Crystal record: HfZr4Se10 (P-3m1)

HfZr4Se10 was derived from HfSn4Se10 (P-3m1; itself made from SnSe2 by substitution) by replacing Sn by Zr.

The geometry is from r2SCAN+rVV10 (our DFT code, 500 eV cutoff) under symmetry constraints. Single-point runs followed with the hybrid HSE06 (VASP). Values from rVV10 (our DFT code) follow a separate relaxation.

Computing times, on virtual CPUs of a shared Intel Xeon server
Method | k-points | One run
r2SCAN+rVV10 (our DFT code) | 9×9×1 | 92 s on 2 CPUs
rVV10 (our DFT code) | 9×9×1 | 2.2 min on 1 CPU
r2SCAN (VASP) | 9×9×1 | not given
TASK (VASP) | 9×9×1 | not given
r2SCAN0 (VASP) | 5×5×1 | not given
HSE06 (VASP) | 5×5×1 | not given
One run is the wall time to compute the 15-atom cell from scratch, at fixed geometry with those k-points, plus any analysis of its bands, orbitals and charges, which differs between methods.

Band gap (eV): r2SCAN+rVV10 gives 0.61, HSE06 gives 1.00, rVV10 gives 0.25
Formation energy (eV/atom): r2SCAN+rVV10 gives −1.569, rVV10 gives −1.307
Volume per atom (Å³): r2SCAN+rVV10 gives 25.54, rVV10 gives 25.99
Harmonic-mean electron mass (m_e): r2SCAN+rVV10 gives 0.526
Harmonic-mean hole mass (m_e): r2SCAN+rVV10 gives 0.53
Highest TO phonon at Γ (cm⁻¹): r2SCAN+rVV10 gives 266, rVV10 gives 248

In r2SCAN+rVV10 the gap is indirect; the valence edge is mainly Se p; the conduction edge is mainly Zr d. r2SCAN0 typically makes a semiconductor's gap 0.7 eV too wide. The hybrid r2SCAN0 in the program VASP disagrees on the band gap, giving 1.89 eV.

At 0 K, r2SCAN+rVV10 finds no imaginary vibration at the zone centre.

Trigonal, P-3m1 (No. 164), with a = 3.781 Å, c = 30.954 Å
Se 2d (2/3, 1/3, 0.1492), 2d (1/3, 2/3, 0.0500), 2d (2/3, 1/3, 0.3492), 2d (1/3, 2/3, 0.2507), 2d (1/3, 2/3, 0.4508)
Zr 2c (0, 0, 0.1999), 2c (0, 0, 0.4000)
Hf 1a (0, 0, 0)

Hf has 6 Se at 2.68 Å; Zr has 6 Se at 2.69 Å.